Relaxed structures: SrMn2O3

In SrMn2O3, every Sr atom was replaced by Ca or Ba. Each began in the structure of SrMn2O3, and the atoms and the lattice relaxed within its symmetry.

CaMn2O3 (Cmmm), held on the lattice of SrMn2O3, spin-polarized, relaxed in PBE (VASP):
{"group": "Cmmm", "cell": {"a": 3.989, "b": 11.806, "c": 3.565}, "sites": [["Ca", "2d", 0, 0, 0.5], ["Mn", "4i", 0, 0.3365, 0], ["O", "2b", 0, 0.5, 0], ["O", "4i", 0, 0.1668, 0]]}
